Crystal record: Li2Sn2Te3 (P21/c)

Li2Sn2Te3 was built from Ag2Sn2Te3 (P21/c) by replacing Ag by Li.

Method
The geometry is from PBEsol (VASP, 520 eV cutoff) under symmetry constraints.

Computing times, on virtual CPUs of a shared Intel Xeon server
Method | k-points | One run
PBEsol (VASP) | 6×4×6 | 2.7 min on 8 CPUs
HSE06 (VASP) | 4×2×3 | 16 min on 16 CPUs
One run is the wall time to compute the 14-atom cell from scratch, at fixed geometry with those k-points, plus any analysis of its bands, orbitals and charges, which differs between methods.

A machine-learned potential finds that this structure, once disturbed, distorts and gains at least 21 meV per atom.

Structure
The crystal is monoclinic (P21/c). Its primitive cell in POSCAR format:
Li2Sn2Te3
1.0
6.7028 0 -0.0205
0 8.8671 0
-3.5496 0 6.638
Li Sn Te
4 4 6
Direct
0.4006 0.1237 0.0615
0.5994 0.8763 0.9385
0.5994 0.6237 0.4385
0.4006 0.3763 0.5615
0.1216 0.6743 0.8851
0.8784 0.3257 0.1149
0.8784 0.1743 0.6149
0.1216 0.8257 0.3851
0 0 0
0 0.5 0.5
0.328 0.0923 0.6616
0.672 0.9077 0.3384
0.672 0.5923 0.8384
0.328 0.4077 0.1616

Sn has 4 Te at 2.95 to 3.23 Å.

Properties
Property | PBEsol
Formation energy (eV/atom) | −0.476
Volume per atom (Å³) | 28.13

It has no band gap in PBEsol. The machine-learned potential PET-OMat-S has no result, as it relaxes the parent to another structure.